Relaxed structures: Ga2AlAs3

In Ga2AlAs3, one Al atom in 8 (site 1 of 2) was replaced by Si, Ge or Sn. All runs used one cell of 48 atoms, in which the atoms and the lattice relaxed.

Ga2AlAs3 (R3), relaxed in HSE06:
{"group": "R3", "cell": {"a": 6.942, "c": 19.796}, "sites": [["Al", "3a", 0, 0, 0.0003], ["Al", "3a", 0, 0, 0.3337], ["As", "3a", 0, 0, 0.2089], ["As", "3a", 0, 0, 0.5418], ["As", "3a", 0, 0, 0.8755], ["As", "9b", 0, 0.6666, 0.7085], ["Ga", "3a", 0, 0, 0.6667], ["Ga", "9b", 0.0001, 0.6664, 0.4999]]}

Si substituting for Al (site 1 of 2) in Ga2AlAs3 (R3), 1 in 8, relaxed in r2SCAN:
{"group": "R3", "cell": {"a": 13.869, "c": 19.751}, "sites": [["Al", "3a", 0, 0, 0.9996], ["Al", "9b", 0.0001, 0.5013, 0.001], ["Al", "9b", 0.0002, 0.4988, 0.6664], ["As", "3a", 0, 0, 0.1246], ["As", "3a", 0, 0, 0.4574], ["As", "3a", 0, 0, 0.7886], ["As", "9b", 0.0011, 0.6674, 0.9583], ["As", "9b", 0.0011, 0.1684, 0.2914], ["As", "9b", 0.0012, 0.501, 0.1253], ["As", "9b", 0.1633, 0, 0.6263], ["As", "9b", 0.1664, 0.3335, 0.1246], ["As", "9b", 0.167, 0.8326, 0.7913], ["As", "9b", 0.1672, 0.4995, 0.6238], ["Ga", "3a", 0, 0, 0.3321], ["Ga", "9b", 0.0002, 0.6663, 0.8335], ["Ga", "9b", 0.0007, 0.1668, 0.1668], ["Ga", "9b", 0.1649, 0.4981, 0.4987], ["Ga", "9b", 0.1654, 0.8316, 0.6671], ["Ga", "9b", 0.1657, 0.0007, 0.4998], ["Si", "3a", 0, 0, 0.6666]]}

Si substituting for Al (site 1 of 2) in Ga2AlAs3 (R3), 1 in 8, relaxed in PBEsol:
{"group": "R3", "cell": {"a": 13.853, "c": 19.718}, "sites": [["Al", "3a", 0, 0, 0.9994], ["Al", "9b", 0, 0.5013, 0.001], ["Al", "9b", 0.0003, 0.4988, 0.6665], ["As", "3a", 0, 0, 0.1246], ["As", "3a", 0, 0, 0.4573], ["As", "3a", 0, 0, 0.7887], ["As", "9b", 0.0002, 0.1633, 0.6264], ["As", "9b", 0.0011, 0.6675, 0.9582], ["As", "9b", 0.0011, 0.1682, 0.2914], ["As", "9b", 0.0014, 0.501, 0.1255], ["As", "9b", 0.1664, 0.3335, 0.1248], ["As", "9b", 0.1669, 0.8325, 0.7913], ["As", "9b", 0.1672, 0.4992, 0.6236], ["Ga", "3a", 0, 0, 0.3321], ["Ga", "9b", 0.0002, 0.6663, 0.8335], ["Ga", "9b", 0.0006, 0.1667, 0.1667], ["Ga", "9b", 0.1649, 0.4982, 0.4985], ["Ga", "9b", 0.1652, 0.8315, 0.6671], ["Ga", "9b", 0.1656, 0.0007, 0.4999], ["Si", "3a", 0, 0, 0.6665]]}

Si substituting for Al (site 1 of 2) in Ga2AlAs3 (R3), 1 in 8, relaxed in HSE06:
{"group": "R3", "cell": {"a": 13.874, "c": 19.811}, "sites": [["Al", "3a", 0, 0, 0.9997], ["Al", "9b", 0, 0.4987, 0.6665], ["Al", "9b", 0.1653, 0.8317, 0.3344], ["As", "3a", 0, 0, 0.1243], ["As", "3a", 0, 0, 0.4571], ["As", "3a", 0, 0, 0.7884], ["As", "9b", 0.0011, 0.5009, 0.1251], ["As", "9b", 0.0014, 0.1688, 0.2913], ["As", "9b", 0.0014, 0.6675, 0.9582], ["As", "9b", 0.1626, 0.0001, 0.6261], ["As", "9b", 0.1665, 0.3336, 0.1244], ["As", "9b", 0.1669, 0.4992, 0.6239], ["As", "9b", 0.1669, 0.8327, 0.7913], ["Ga", "3a", 0, 0, 0.3323], ["Ga", "9b", 0.0002, 0.6663, 0.8336], ["Ga", "9b", 0.0007, 0.1669, 0.1668], ["Ga", "9b", 0.1649, 0.8315, 0.6673], ["Ga", "9b", 0.165, 0.4982, 0.499], ["Ga", "9b", 0.1657, 0.0006, 0.4998], ["Si", "3a", 0, 0, 0.6669]]}

Ge substituting for Al (site 1 of 2) in Ga2AlAs3 (R3), 1 in 8, spin-polarized, relaxed in r2SCAN:
{"group": "R3", "cell": {"a": 13.892, "c": 19.773}, "sites": [["Al", "3a", 0, 0, 0.9996], ["Al", "9b", 0.0011, 0.5014, 0.0001], ["Al", "9b", 0.1661, 0.3334, 0.9996], ["As", "3a", 0, 0, 0.1247], ["As", "3a", 0, 0, 0.4584], ["As", "3a", 0, 0, 0.7933], ["As", "9b", 0, 0.6663, 0.6248], ["As", "9b", 0.0001, 0.17, 0.6242], ["As", "9b", 0.0002, 0.5002, 0.7911], ["As", "9b", 0.0002, 0.5004, 0.1247], ["As", "9b", 0.0003, 0.1671, 0.2914], ["As", "9b", 0.1667, 0.0002, 0.9581], ["As", "9b", 0.1668, 0.8331, 0.7917], ["Ga", "3a", 0, 0, 0.333], ["Ga", "9b", 0.0002, 0.6668, 0.1667], ["Ga", "9b", 0.0005, 0.1667, 0.1668], ["Ga", "9b", 0.1653, 0.4983, 0.5001], ["Ga", "9b", 0.1664, 0.8317, 0.6671], ["Ga", "9b", 0.1664, 0.4996, 0.1659], ["Ge", "3a", 0, 0, 0.6661]]}

Ge substituting for Al (site 1 of 2) in Ga2AlAs3 (R3), 1 in 8, spin-polarized, relaxed in PBEsol:
{"group": "R3", "cell": {"a": 13.875, "c": 19.738}, "sites": [["Al", "3a", 0, 0, 0.9994], ["Al", "9b", 0.0011, 0.5015, 0.0001], ["Al", "9b", 0.166, 0.3334, 0.9996], ["As", "3a", 0, 0, 0.1247], ["As", "3a", 0, 0, 0.4584], ["As", "3a", 0, 0, 0.7933], ["As", "9b", 0.0001, 0.5001, 0.7913], ["As", "9b", 0.0002, 0.6663, 0.6247], ["As", "9b", 0.0003, 0.5005, 0.1248], ["As", "9b", 0.0003, 0.167, 0.2914], ["As", "9b", 0.0004, 0.1697, 0.6243], ["As", "9b", 0.1668, 0.4996, 0.6246], ["As", "9b", 0.1668, 0.833, 0.7918], ["Ga", "3a", 0, 0, 0.3329], ["Ga", "9b", 0.0003, 0.6668, 0.1667], ["Ga", "9b", 0.0005, 0.1667, 0.1667], ["Ga", "9b", 0.1652, 0.4982, 0.4999], ["Ga", "9b", 0.1662, 0.8316, 0.6672], ["Ga", "9b", 0.1666, 0.4998, 0.1659], ["Ge", "3a", 0, 0, 0.6662]]}

Sn substituting for Al (site 1 of 2) in Ga2AlAs3 (R3), 1 in 8, relaxed in r2SCAN:
{"group": "R3", "cell": {"a": 13.929, "c": 19.842}, "sites": [["Al", "3a", 0, 0, 0.9997], ["Al", "9b", 0.0037, 0.5026, 0], ["Al", "9b", 0.1664, 0.3335, 0.9998], ["As", "3a", 0, 0, 0.1246], ["As", "3a", 0, 0, 0.4588], ["As", "3a", 0, 0, 0.7984], ["As", "9b", 0.0003, 0.1785, 0.6221], ["As", "9b", 0.0004, 0.6667, 0.6249], ["As", "9b", 0.0008, 0.1667, 0.9586], ["As", "9b", 0.0009, 0.5007, 0.7908], ["As", "9b", 0.1664, 0.8326, 0.4574], ["As", "9b", 0.1666, 0.0008, 0.2914], ["As", "9b", 0.167, 0.334, 0.792], ["Ga", "3a", 0, 0, 0.3332], ["Ga", "9b", 0.0004, 0.6667, 0.1669], ["Ga", "9b", 0.0004, 0.1664, 0.1669], ["Ga", "9b", 0.1637, 0.4968, 0.5011], ["Ga", "9b", 0.1653, 0.4984, 0.1642], ["Ga", "9b", 0.1679, 0.8307, 0.6679], ["Sn", "3a", 0, 0, 0.6655]]}

Sn substituting for Al (site 1 of 2) in Ga2AlAs3 (R3), 1 in 8, relaxed in PBEsol:
{"group": "R3", "cell": {"a": 13.912, "c": 19.806}, "sites": [["Al", "3a", 0, 0, 0.9996], ["Al", "9b", 0.0036, 0.5028, 0.9999], ["Al", "9b", 0.1664, 0.3335, 0.9998], ["As", "3a", 0, 0, 0.1247], ["As", "3a", 0, 0, 0.4588], ["As", "3a", 0, 0, 0.7986], ["As", "9b", 0.0005, 0.1668, 0.9585], ["As", "9b", 0.0005, 0.1786, 0.6221], ["As", "9b", 0.0006, 0.6669, 0.6248], ["As", "9b", 0.0009, 0.5007, 0.791], ["As", "9b", 0.1663, 0.8326, 0.4575], ["As", "9b", 0.1665, 0.0008, 0.2914], ["As", "9b", 0.1669, 0.8328, 0.7921], ["Ga", "3a", 0, 0, 0.3333], ["Ga", "9b", 0.0004, 0.1664, 0.1668], ["Ga", "9b", 0.0004, 0.6667, 0.1669], ["Ga", "9b", 0.1636, 0.4967, 0.501], ["Ga", "9b", 0.1654, 0.4986, 0.1642], ["Ga", "9b", 0.1676, 0.8305, 0.668], ["Sn", "3a", 0, 0, 0.6656]]}

Sn substituting for Al (site 1 of 2) in Ga2AlAs3 (R3), 1 in 8, relaxed in r2SCAN+D3(BJ)-ATM:
{"group": "R3", "cell": {"a": 13.876, "c": 19.764}, "sites": [["Al", "3a", 0, 0, 0.9996], ["Al", "9b", 0.0037, 0.5026, 0], ["Al", "9b", 0.1663, 0.3335, 0.9998], ["As", "3a", 0, 0, 0.1246], ["As", "3a", 0, 0, 0.4589], ["As", "3a", 0, 0, 0.7983], ["As", "9b", 0.0003, 0.1787, 0.622], ["As", "9b", 0.0004, 0.6668, 0.625], ["As", "9b", 0.0008, 0.1667, 0.9585], ["As", "9b", 0.0009, 0.5006, 0.7908], ["As", "9b", 0.1664, 0.8327, 0.4574], ["As", "9b", 0.1666, 0.0008, 0.2914], ["As", "9b", 0.1669, 0.334, 0.792], ["Ga", "3a", 0, 0, 0.3332], ["Ga", "9b", 0.0004, 0.6667, 0.167], ["Ga", "9b", 0.0005, 0.1664, 0.1669], ["Ga", "9b", 0.1637, 0.4968, 0.501], ["Ga", "9b", 0.1652, 0.4984, 0.1642], ["Ga", "9b", 0.168, 0.8307, 0.6679], ["Sn", "3a", 0, 0, 0.6653]]}

Sn substituting for Al (site 1 of 2) in Ga2AlAs3 (R3), 1 in 8, relaxed in HSE06:
{"group": "R3", "cell": {"a": 13.962, "c": 19.842}, "sites": [["Al", "3a", 0, 0, 0.9992], ["Al", "9b", 0.0038, 0.5025, 0.9998], ["Al", "9b", 0.1666, 0.3336, 0.9997], ["As", "3a", 0, 0, 0.1243], ["As", "3a", 0, 0, 0.4593], ["As", "3a", 0, 0, 0.7987], ["As", "9b", 0, 0.6669, 0.9584], ["As", "9b", 0.0001, 0.1787, 0.6221], ["As", "9b", 0.0009, 0.5007, 0.7908], ["As", "9b", 0.0012, 0.1669, 0.9587], ["As", "9b", 0.1665, 0.8326, 0.4574], ["As", "9b", 0.1666, 0.0009, 0.2916], ["As", "9b", 0.1669, 0.833, 0.7921], ["Ga", "3a", 0, 0, 0.3335], ["Ga", "9b", 0.0003, 0.1663, 0.1668], ["Ga", "9b", 0.0004, 0.6668, 0.1669], ["Ga", "9b", 0.1639, 0.4971, 0.501], ["Ga", "9b", 0.1651, 0.4983, 0.1643], ["Ga", "9b", 0.168, 0.8308, 0.6677], ["Sn", "3a", 0, 0, 0.6652]]}
